Relaxed structures: Ru2GeSi

Biaxial strain was applied to Ru2GeSi in the (110) plane. Positive strain is tensile. The atoms and the rest of the lattice relaxed, so that the only stress is the imposed one.

Ru2GeSi (P4/mmm), -2% biaxial strain in the (110) plane, relaxed in r2SCAN (VASP):
{"group": "Cmmm", "cell": {"a": 4.101, "b": 4.27, "c": 5.834}, "sites": [["Ge", "2b", 0, 0.5, 0], ["Ru", "4k", 0, 0, 0.2578], ["Si", "2c", 0, 0.5, 0.5]]}

Ru2GeSi (P4/mmm), -2% biaxial strain in the (110) plane, relaxed in PBEsol (VASP):
{"group": "Cmmm", "cell": {"a": 4.091, "b": 4.257, "c": 5.815}, "sites": [["Ge", "2b", 0, 0.5, 0], ["Ru", "4k", 0, 0, 0.2576], ["Si", "2c", 0, 0.5, 0.5]]}

Ru2GeSi (P4/mmm), -2% biaxial strain in the (110) plane, relaxed in PBE (CP2K):
{"group": "Cmmm", "cell": {"a": 4.141, "b": 4.31, "c": 5.891}, "sites": [["Ge", "2b", 0, 0.5, 0], ["Ru", "4k", 0, 0, 0.2589], ["Si", "2c", 0, 0.5, 0.5]]}

Ru2GeSi (P4/mmm), -1% biaxial strain in the (110) plane, relaxed in r2SCAN (VASP):
{"group": "Cmmm", "cell": {"a": 4.143, "b": 4.228, "c": 5.894}, "sites": [["Ge", "2b", 0, 0.5, 0], ["Ru", "4k", 0, 0, 0.2583], ["Si", "2c", 0, 0.5, 0.5]]}

Ru2GeSi (P4/mmm), -1% biaxial strain in the (110) plane, relaxed in PBEsol (VASP):
{"group": "Cmmm", "cell": {"a": 4.133, "b": 4.216, "c": 5.875}, "sites": [["Ge", "2b", 0, 0.5, 0], ["Ru", "4k", 0, 0, 0.2581], ["Si", "2c", 0, 0.5, 0.5]]}

Ru2GeSi (P4/mmm), -1% biaxial strain in the (110) plane, relaxed in PBE (CP2K):
{"group": "Cmmm", "cell": {"a": 4.183, "b": 4.268, "c": 5.951}, "sites": [["Ge", "2b", 0, 0.5, 0], ["Ru", "4k", 0, 0, 0.2595], ["Si", "2c", 0, 0.5, 0.5]]}

Ru2GeSi (P4/mmm), +1% biaxial strain in the (110) plane, relaxed in r2SCAN (VASP):
{"group": "Cmmm", "cell": {"a": 4.142, "b": 4.226, "c": 6.013}, "sites": [["Ge", "2b", 0, 0.5, 0], ["Ru", "4k", 0, 0, 0.2596], ["Si", "2c", 0, 0.5, 0.5]]}

Ru2GeSi (P4/mmm), +1% biaxial strain in the (110) plane, relaxed in PBEsol (VASP):
{"group": "Cmmm", "cell": {"a": 4.132, "b": 4.216, "c": 5.993}, "sites": [["Ge", "2b", 0, 0.5, 0], ["Ru", "4k", 0, 0, 0.2593], ["Si", "2c", 0, 0.5, 0.5]]}

Ru2GeSi (P4/mmm), +1% biaxial strain in the (110) plane, relaxed in PBE (CP2K):
{"group": "Cmmm", "cell": {"a": 4.182, "b": 4.267, "c": 6.072}, "sites": [["Ge", "2b", 0, 0.5, 0], ["Ru", "4k", 0, 0, 0.261], ["Si", "2c", 0, 0.5, 0.5]]}

Ru2GeSi (P4/mmm), +2% biaxial strain in the (110) plane, relaxed in r2SCAN (VASP):
{"group": "Cmmm", "cell": {"a": 4.099, "b": 4.268, "c": 6.072}, "sites": [["Ge", "2b", 0, 0.5, 0], ["Ru", "4k", 0, 0, 0.2605], ["Si", "2c", 0, 0.5, 0.5]]}

Ru2GeSi (P4/mmm), +2% biaxial strain in the (110) plane, relaxed in PBEsol (VASP):
{"group": "Cmmm", "cell": {"a": 4.091, "b": 4.258, "c": 6.053}, "sites": [["Ge", "2b", 0, 0.5, 0], ["Ru", "4k", 0, 0, 0.2601], ["Si", "2c", 0, 0.5, 0.5]]}

Ru2GeSi (P4/mmm), +2% biaxial strain in the (110) plane, relaxed in PBE (CP2K):
{"group": "Cmmm", "cell": {"a": 4.139, "b": 4.31, "c": 6.132}, "sites": [["Ge", "2b", 0, 0.5, 0], ["Ru", "4k", 0, 0, 0.2622], ["Si", "2c", 0, 0.5, 0.5]]}

Ru2GeSi (P4/mmm), +2% biaxial strain in the (110) plane, other dimensions held, relaxed in r2SCAN (VASP):
{"group": "Cmmm", "cell": {"a": 4.185, "b": 4.268, "c": 6.072}, "sites": [["Ge", "2b", 0, 0.5, 0], ["Ru", "4k", 0, 0, 0.2601], ["Si", "2c", 0, 0.5, 0.5]]}

Ru2GeSi (P4/mmm), +2% biaxial strain in the (110) plane, other dimensions held, relaxed in PBEsol (VASP):
{"group": "Cmmm", "cell": {"a": 4.175, "b": 4.258, "c": 6.053}, "sites": [["Ge", "2b", 0, 0.5, 0], ["Ru", "4k", 0, 0, 0.2598], ["Si", "2c", 0, 0.5, 0.5]]}

Ru2GeSi (P4/mmm), +2% biaxial strain in the (110) plane, other dimensions held, relaxed in PBE (CP2K):
{"group": "Cmmm", "cell": {"a": 4.225, "b": 4.31, "c": 6.132}, "sites": [["Ge", "2b", 0, 0.5, 0], ["Ru", "4k", 0, 0, 0.2618], ["Si", "2c", 0, 0.5, 0.5]]}
